Crystal record: H8P2ClF (F-43m)

H8P2ClF was derived from H4NF (P-43m) by replacing 50% of the F by Cl in an ordered pattern, then replacing N by P.

Method
We optimised the atoms and lattice with plane-wave HSE06 in VASP, keeping the symmetry. We then ran RPA@r2SCAN (VASP) on the result. For comparison we relaxed it with r2SCAN (VASP).

Computing times, on virtual CPUs of a shared AMD EPYC server
Method | k-points | One run
HSE06 (VASP) | 4×4×4 | not given
r2SCAN (VASP) | 7×7×7 | not given
r2SCAN+D3(BJ) (GPAW) | 7×7×7 | 3.2 min on 2 CPUs
DSH (VASP) | 4×4×4 | not given
RPA@r2SCAN (VASP) | n/a | not given
HSE06+BSE (VASP) | 8×8×8 | not given
One run is the wall time to compute the 12-atom cell from scratch, at fixed geometry with those k-points, plus any analysis of its bands, orbitals and charges, which differs between methods. One run of DSH (VASP) leaves out the run for its permittivity. Semilocal runs correct the energies, forces and stresses of HSE06 (VASP) for a coarse k-mesh, and a single run's time leaves them out. The time of a method with +BSE in its name includes its semilocal bands and screening, but not the run whose gap it borrows. The RPA's time for a cell covers about twenty starts of its program, on the primitive cell and several k-meshes, which count as one run.

A machine-learned potential finds that this structure, once disturbed, distorts and gains at least 72 meV per atom. The formation energy's elemental references include orthorhombic P. The RPA's numerical error is about 5 meV per atom in a crystal with a clear gap and 15 in one without, or at times three times that, so it doesn't resolve smaller differences.

Structure
The crystal is cubic (F-43m). Its primitive cell in extended XYZ format, in Å:
12
Lattice="4.0739 0 4.0739 0 4.0739 4.0739 -4.0739 0 4.0739" pbc="T T T"
H -3.261 0.813 4.887
H 0.82 0.82 4.894
H -3.261 3.261 7.335
H 0.82 3.254 7.328
H -0.813 3.261 4.887
H -0.82 3.254 8.968
H -0.813 0.813 7.335
H -0.82 0.82 3.254
P 0 0 0
P 0 0 4.074
Cl -2.037 2.037 6.111
F 2.037 2.037 6.111

Stability
At 0 K, PBEsol in the program VASP finds it unstable, with imaginary vibration at the zone centre (down to 110i cm⁻¹).

Properties
Method | Band gap (eV) | Formation energy (eV/atom) | Volume per atom (Å³) | Harmonic-mean electron mass (m_e)
HSE06 | 6.25 | −0.330 | 11.27 | n/a
r2SCAN | 5.22 | −0.357 | 10.95 | 0.768
RPA@r2SCAN | n/a | −0.307 | n/a | n/a

In HSE06 the gap is indirect; the valence edge is mainly F p and Cl p; the conduction edge is mainly P p and H s. The hybrid DSH in the program VASP disagrees on the band gap, giving 7.90 eV. Excitons were added by the Bethe-Salpeter equation (HSE06+BSE, in VASP), on PBEsol bands moved rigidly to the gap of HSE06. In tests, such excitons' binding energies lay up to 35% above those of published calculations. The ions are held still. In a polar crystal their screening weakens the real binding, at times severalfold if it is well under 1 eV. The equation's k-mesh and limited bands can put its refractive index 5% off, or 10% near the absorption edge. HSE06's gap is often 1 to 3 eV too narrow in a wide-gap crystal, and about 1 eV in a thin film, which puts the excitons too low by as much, and an index up to 15% too high. In HSE06+BSE, the lowest direct exciton's binding energy is 1.10 eV, the lowest bright exciton's energy is 5.24 eV and the mean refractive index at 589 nm is 1.88. The binding energy counts from the smallest direct gap, and that exciton is bright.